TiCr2Pd9 (P4/mmm)

This crystal was built from TiCr2Pt9 (P4/mmm) by replacing Pt by Pd.

Structure relaxed by r2SCAN in a DFT program. Relaxed separately: the hybrid HSE06 and PBEsol.

Computing times, on virtual CPUs of a shared Intel Xeon server
Method | k-points | One run
r2SCAN | 8×8×3 | 2.1 min on 2 CPUs
PBEsol | 8×8×3 | 2.7 min on 1 CPU
r2SCAN (second run) | 8×8×3 | 1.7 min on 1 CPU
HSE06 | 8×8×3 | 1.9 min on 16 CPUs
PBEsol+DMFT (w2dynamics) | 10×10×4 | not given
One run is the wall time to compute the 12-atom cell from scratch, at fixed geometry with those k-points, plus any analysis of its bands, orbitals and charges, which differs between methods. DMFT's k-points and times are for primitive cells, which can have fewer atoms, and one run covers its bands and all the iterations of its loop.

r2SCAN tends to overstate a metal's moments. HSE06 tends to make a metal's bands too wide and its moments too large, so a GGA is often nearer to measurement. The density of states is a broadened average over interpolated bands, and can be 20% or more from the value at the Fermi level itself. Bulk TiCr2Pd9 was computed with parallel spins. At its relaxed geometry under PBEsol, the lower of two antiparallel starts ends within 15 meV per magnetic atom, so the true order is left open.

Property | Method and value
Formation energy (eV/atom) | r2SCAN gives −0.325, HSE06 gives −0.438, PBEsol gives −0.266
Spin moment per atom (μB) | r2SCAN gives 0.52, HSE06 gives 0.57, PBEsol gives 0.45
Volume per atom (Å³) | r2SCAN gives 14.76, HSE06 gives 14.96, PBEsol gives 14.27
Bulk modulus (GPa) | r2SCAN gives 172, PBEsol gives 194
Density of states within 0.4 eV of E_F (states/eV per atom) | r2SCAN gives 0.93, HSE06 gives 0.52, PBEsol gives 0.95
Shear modulus (GPa) | r2SCAN gives 68, PBEsol gives 83

It has no band gap in r2SCAN, and the states at the Fermi level are mainly Pd d and Cr d. It has none in HSE06 either. Dynamical mean-field theory (PBEsol+DMFT in w2dynamics; U = 4.5 eV and J = 0.7 eV on Cr d; U = 5.1 eV and J = 0.7 eV on Pd d; U = 3.7 eV and J = 0.57 eV on Ti d) describes the paramagnet at 600 K. Such results depend on U and J. The paramagnet is a metal whose carriers scatter off the localised d electrons of Cr, so no mass enhancement is given. It has unscreened d moments of up to 4.2 μB.

At 0 K, the machine-learned potential MACE-MPA-0 finds no imaginary vibration in a supercell of 48 atoms.

The crystal is tetragonal (P4/mmm). Its primitive cell in extended XYZ format, in Å:
12
Lattice="3.8877 0 0 0 3.8877 0 0 0 11.7159" pbc="T T T"
Ti 0 0 0
Cr 0 0 3.954
Cr 0 0 7.762
Pd 1.944 1.944 0
Pd 0 1.944 5.858
Pd 1.944 0 5.858
Pd 1.944 1.944 3.879
Pd 1.944 1.944 7.837
Pd 0 1.944 1.915
Pd 0 1.944 9.801
Pd 1.944 0 1.915
Pd 1.944 0 9.801